Relaxed structures: AgCuO

Hydrostatic pressure was applied to AgCuO. The atoms and the lattice relaxed at each pressure.

AgCuO (Cmme), at 5 GPa, relaxed in PBEsol (VASP):
{"group": "Cmme", "cell": {"a": 5.985, "b": 8.173, "c": 3.198}, "sites": [["Ag", "4c", 0, 0, 0], ["Cu", "4f", 0.25, 0.25, 0.5], ["O", "4g", 0, 0.25, 0.8213]]}

AgCuO (Cmme), at 10 GPa, relaxed in PBEsol (VASP):
{"group": "Cmme", "cell": {"a": 5.903, "b": 8.249, "c": 3.052}, "sites": [["Ag", "4c", 0, 0, 0], ["Cu", "4f", 0.25, 0.25, 0.5], ["O", "4g", 0, 0.25, 0.8473]]}
